Crystal record: Ti2RhIr3Al2 (P2/m)

Ti2RhIr3Al2 was modelled from Ti2RhCo3Al2 (P2/m; itself made from TiCo3 by substitution) by replacing Co by Ir.

How was it computed?
r2SCAN: meta-GGA DFT (VASP), gave the structure
PBEsol: plane-wave DFT (VASP), relaxed for itself
MACE-MPA-0: machine-learned potential, relaxed for itself

Computing times, on virtual CPUs of a shared Intel Xeon server
Method | k-points | One run
r2SCAN (VASP) | 8×10×8 | 3.1 min on 12 CPUs
PBEsol (VASP) | 8×10×8 | 2.8 min on 4 CPUs
r2SCAN-L (VASP) | 8×10×8 | 3.2 min on 6 CPUs
MACE-MPA-0 | n/a | under 1 s on 1 CPU
One run is the wall time to compute the 8-atom cell from scratch, at fixed geometry with those k-points, plus any analysis of its bands, orbitals and charges, which differs between methods.

The density of states is a broadened average over interpolated bands, and can be 20% or more from the value at the Fermi level itself.

Where are the atoms?
The crystal is monoclinic (P2/m). Its primitive cell in extended XYZ format, in Å:
8
Lattice="5.4707 0 0.0228 0 4.0074 0 0.4268 0 5.2507" pbc="T T T"
Al 0.213 2.004 2.625
Al 2.949 2.004 2.637
Ti 4.502 0 4.21
Ti 1.396 0 1.064
Ir 4.111 0 1.625
Ir 1.787 0 3.648
Ir 2.735 2.004 0.011
Rh 0 2.004 0

What is known of its stability?
At 0 K, MACE-MPA-0 finds no imaginary vibration in a supercell of 64 atoms.

What does the calculation predict?
Method | Formation energy (eV/atom) | Volume per atom (Å³) | Bulk modulus (GPa) | Density of states at E_F (states/eV per atom)
r2SCAN | −0.913 | 14.38 | n/a | 0.45
PBEsol | −0.824 | 14.17 | n/a | 0.50
MACE-MPA-0 | −0.825 | 14.56 | 219 | n/a

It has no band gap in r2SCAN.